Relaxed structures: Ta2NiS5

In a sheet of Ta2NiS5, every S atom was replaced by O, Se or Te. Each began in the structure of Ta2NiS5, and the atoms and the in-plane lattice relaxed within its symmetry.

A sheet of Ta2NiS5, relaxed in PBEsol:
16
Lattice="3.3569 0 0 0 14.9575 0 0 0 17.0767" pbc="T T F"
S 1.678 9.526 6.492
S 1.678 12.911 6.492
S 0 0.754 7.276
S 0 6.725 7.276
S 1.678 3.739 7.721
Ni 1.678 11.218 7.891
Ta 0 9.073 8.18
Ta 0 13.363 8.18
Ta 1.678 1.594 8.897
Ta 1.678 5.885 8.897
Ni 0 3.739 9.185
S 0 11.218 9.355
S 1.678 8.233 9.8
S 1.678 14.203 9.8
S 0 2.047 10.585
S 0 5.432 10.585

A sheet of Ta2NiO5, unstable to distortion according to a learned potential, relaxed in PBEsol:
16
Lattice="3.0684 0 0 0 12.0436 0 0 0 16.4943" pbc="T T F"
Ni 1.534 9.033 6.223
O 1.534 7.223 6.32
O 1.534 10.842 6.32
O 0 0.779 7.625
O 0 5.243 7.625
Ta 0 7.355 7.648
Ta 0 10.71 7.648
O 1.534 3.011 7.897
O 0 9.033 8.597
Ta 1.534 1.333 8.846
Ta 1.534 4.689 8.846
O 1.534 6.801 8.869
O 1.534 11.265 8.869
O 0 1.202 10.174
O 0 4.82 10.174
Ni 0 3.011 10.271

A sheet of Ta2NiSe5, relaxed in PBEsol:
16
Lattice="3.4314 0 0 0 15.5016 0 0 0 17.3687" pbc="T T F"
Se 1.716 9.931 6.517
Se 1.716 13.321 6.517
Se 0 0.752 7.31
Se 0 6.998 7.31
Se 1.716 3.875 7.673
Ni 1.716 11.626 8.09
Ta 0 9.445 8.339
Ta 0 13.808 8.339
Ta 1.716 1.694 9.029
Ta 1.716 6.057 9.029
Ni 0 3.875 9.279
Se 0 11.626 9.696
Se 1.716 8.503 10.058
Se 1.716 14.749 10.058
Se 0 2.181 10.851
Se 0 5.57 10.851

A sheet of Ta2NiTe5, relaxed in PBEsol:
16
Lattice="3.5708 0 0 0 16.4564 0 0 0 17.7154" pbc="T T F"
Te 1.785 10.631 6.537
Te 1.785 14.054 6.537
Te 0 0.736 7.319
Te 0 7.492 7.319
Te 1.785 4.114 7.608
Ni 1.785 12.342 8.343
Ta 0 10.077 8.547
Ta 0 14.607 8.547
Ta 1.785 1.849 9.168
Ta 1.785 6.379 9.168
Ni 0 4.114 9.372
Te 0 12.342 10.108
Te 1.785 8.964 10.396
Te 1.785 15.72 10.396
Te 0 2.402 11.178
Te 0 5.826 11.178

A sheet of Ta2NiSe5, held on the lattice of Ta2NiS5, relaxed in PBEsol:
16
Lattice="3.3569 0 0 0 14.9582 0 0 0 17.0767" pbc="T T F"
Se 1.678 9.562 6.284
Se 1.678 12.875 6.284
Se 0 0.801 7.12
Se 0 6.678 7.12
Se 1.678 3.74 7.558
Ni 1.678 11.219 7.877
Ta 0 9.061 8.139
Ta 0 13.376 8.139
Ta 1.678 1.582 8.938
Ta 1.678 5.897 8.938
Ni 0 3.74 9.2
Se 0 11.219 9.519
Se 1.678 8.28 9.956
Se 1.678 14.157 9.956
Se 0 2.083 10.792
Se 0 5.396 10.792
